Relaxed structures: BaMg4La

In BaMg4La, every Mg atom was replaced by Li, Ag or Cd. Each began in the structure of BaMg4La, and the atoms and the lattice relaxed within its symmetry.

BaAg4La (F-43m), held on the lattice of BaMg4La, relaxed in PBEsol (Quantum ESPRESSO) (doubtful):
{"group": "F-43m", "cell": {"a": 8.928}, "sites": [["Ag", "16e", 0.1211, 0.1211, 0.3789], ["Ba", "4a", 0, 0, 0], ["La", "4d", 0.25, 0.25, 0.75]]}
